Relaxed structures: InGaAl2O6

One point defect at a time was put into InGaAl2O6: O vacancy (next to 3 Al and 1 Ga); Al vacancy (site 2 of 2); In-on-Al antisite (site 2 of 2). The perfect cell has 30 atoms. Its lattice was held, and the atoms relaxed.

A neutral O vacancy (next to 3 Al and 1 Ga) in InGaAl2O6 (Cm), 30-atom cell, relaxed in LDA (VASP):
29
Lattice="-6.1778 -2.9844 0.0015 1.4925 -4.4766 5.4805 1.4925 4.4766 5.4805" pbc="T T T"
Ga -4.717 -2.942 1.174
O -2.901 -2.981 1.829
Al -1.477 -1.591 1.752
O -0.271 0.032 2.02
O -4.358 -4.473 3.415
O -4.292 -1.491 3.51
O -1.924 -1.415 3.535
O -1.966 1.38 3.539
Al -3.196 -2.984 3.737
Al -3.198 -0.008 3.804
In -0.012 1.505 4.152
In 0.011 -1.501 4.262
O -0.105 -3.066 5.515
O 0.026 0.035 5.53
O -0.072 3.016 5.502
O -3.19 -5.938 5.563
O -3.181 -3.014 5.57
O -3.262 -0.011 5.632
Ga -2.393 -4.476 6.511
Ga -3.243 -1.551 6.666
Al 0.029 -2.856 7.244
O -1.448 -1.494 7.307
Al -0.201 -0.039 7.258
O 1.238 1.479 7.572
O 1.085 -1.437 7.7
O -2.783 -2.982 8.977
O -0.502 0.034 9.129
Al -1.7 -1.485 9.212
In 1.498 -0.033 9.532

A neutral Al vacancy (site 2 of 2) in InGaAl2O6 (Cm), 30-atom cell, spin-polarized, relaxed in LDA (VASP):
29
Lattice="-6.1778 -2.9844 0.0015 1.4925 -4.4766 5.4805 1.4925 4.4766 5.4805" pbc="T T T"
Ga -4.668 -3.011 1.154
Al -1.544 -1.487 1.722
O -2.88 -2.994 1.808
O -2.978 -0.21 1.807
O -0.052 -0.248 2.215
O -4.255 -1.492 3.442
O -4.231 -4.487 3.581
O -1.891 -1.497 3.615
Al -3.094 -2.975 3.731
Al -3.121 0.027 3.687
O -2.039 1.506 3.801
In -0.066 1.464 3.767
In 0.043 -1.526 4.255
O 0.112 0.104 5.431
O 0.075 2.853 5.425
O -3.323 -0.004 5.531
O -3.394 -5.97 5.596
O -3.161 -2.971 5.573
O 0.048 -3.012 5.699
Ga -3.302 -1.483 6.636
Ga -3.241 -4.453 6.656
Al -0.084 0.002 7.204
O -1.548 -1.233 7.308
O 1.222 1.497 7.543
O 1.373 -1.272 7.676
O -2.799 -2.95 8.847
O -0.387 0.016 9.111
Al -1.618 -1.5 9.189
In 1.566 -0.002 9.718

A neutral In-on-Al antisite (site 2 of 2) in InGaAl2O6 (Cm), 30-atom cell, relaxed in LDA (VASP):
30
Lattice="-6.1778 -2.9844 0.0015 1.4925 -4.4766 5.4805 1.4925 4.4766 5.4805" pbc="T T T"
Ga -4.696 -3.007 1.192
Al -1.669 -1.532 1.749
O -2.892 -2.979 1.797
O -0.168 -0.143 2.141
O -4.253 -4.442 3.464
O -4.322 -1.517 3.481
O -1.956 -1.502 3.62
Al -3.149 -2.98 3.77
Al -3.163 -0.018 3.752
O -1.93 1.492 3.769
In 0.024 -1.426 4.035
In 0.032 1.485 4.294
O 0.236 -2.991 5.229
O 0.097 -0.072 5.54
O 0.082 3.057 5.517
O -3.255 -5.973 5.627
O -3.17 -2.971 5.614
O -3.257 -0.01 5.586
Ga -3.223 -4.465 6.674
Ga -3.268 -1.482 6.686
In -0.091 -2.981 7.144
Al -0.197 0.038 7.246
O -1.458 -4.608 7.316
O -1.475 -1.366 7.314
O 1.323 -1.359 7.629
O 1.205 1.499 7.551
O -2.739 -2.983 8.842
O -0.438 0.009 9.113
Al -1.675 -1.472 9.255
In 1.552 -0.066 9.493
